Crystal record: Ti5O2 (C2/c)

The starting structure is a calculated one from the Open Quantum Materials Database.

The geometry is from r2SCAN (our DFT code, 500 eV cutoff) under symmetry constraints. Single-point runs followed with the hybrid HSE06 (our DFT code). Values from PBEsol (our DFT code) and the machine-learned potential MACE-MPA-0 follow a separate relaxation.

Computing times, on virtual CPUs of a shared AMD EPYC server
Method | k-points | One run
r2SCAN (our DFT code) | 6×6×6 | 2 min on 1 CPU
r2SCAN (VASP) | 6×6×6 | not given
PBEsol (our DFT code) | 6×6×6 | 80 s on 1 CPU
r2SCAN+rVV10 (our DFT code) | 6×6×6 | 70 s on 1 CPU
HSE06 (our DFT code) | 6×6×6 | 2.4 min on 8 CPUs
MACE-MPA-0 | n/a | under 1 s on 1 CPU
PBEsol+DMFT (w2dynamics) | 8×6×8 | not given
One run is the wall time to compute the 14-atom cell from scratch, at fixed geometry with those k-points, plus any analysis of its bands, orbitals and charges, which differs between methods. DMFT's k-points and times are for primitive cells, which can have fewer atoms, and one run covers its bands and all the iterations of its loop.

HSE06 tends to make a metal's bands too wide and its moments too large, so a GGA is often nearer to measurement. The density of states is a broadened average over interpolated bands, and can be 20% or more from the value at the Fermi level itself.

The crystal is monoclinic (C2/c). Its primitive cell in extended XYZ format, in Å:
14
Lattice="6.4976 -2.5846 0.0066 6.4976 2.5846 0.0066 -1.4884 0 5.3919" pbc="T T T"
O 7.269 -1.304 4.324
O 4.238 1.304 1.082
O 3.494 -1.304 3.777
O 8.013 1.304 1.628
Ti 5.381 -2.089 4.051
Ti 6.125 2.089 1.355
Ti 7.161 -0.417 2.448
Ti 4.346 0.417 2.957
Ti 5.09 -0.417 0.261
Ti 6.416 0.417 5.144
Ti 2.361 0.427 0.825
Ti 9.146 -0.427 4.581
Ti 9.89 0.427 1.885
Ti 1.616 -0.427 3.52

At 0 K, PBEsol finds no imaginary vibration at the zone centre.

Property | r2SCAN | HSE06 | PBEsol | MACE-MPA-0
Formation energy (eV/atom) | −1.723 | n/a | −1.689 | −1.623
Volume per atom (Å³) | 12.94 | n/a | 12.64 | 12.99
Bulk modulus (GPa) | n/a | n/a | 178 | 139
Density of states within 0.4 eV of E_F (states/eV per atom) | 0.60 | 0.37 | 0.66 | n/a
Shear modulus (GPa) | n/a | n/a | 86 | 63
Debye temperature from elasticity (K) | n/a | n/a | 585 | 504
Highest phonon at Γ (cm⁻¹) | n/a | n/a | 544 | 360

It has no band gap in r2SCAN, and the states at the Fermi level are mainly Ti d. It has none in HSE06 either. Dynamical mean-field theory (PBEsol+DMFT in w2dynamics; U = 4.6 eV and J = 0.57 eV on Ti d; a static U of 8 eV on O p) describes the paramagnet at 600 K. Such results depend on U and J, and some true Mott insulators stay metals. The paramagnet is a Fermi liquid. It has a mass enhancement of 1.2 and no large unscreened d moment.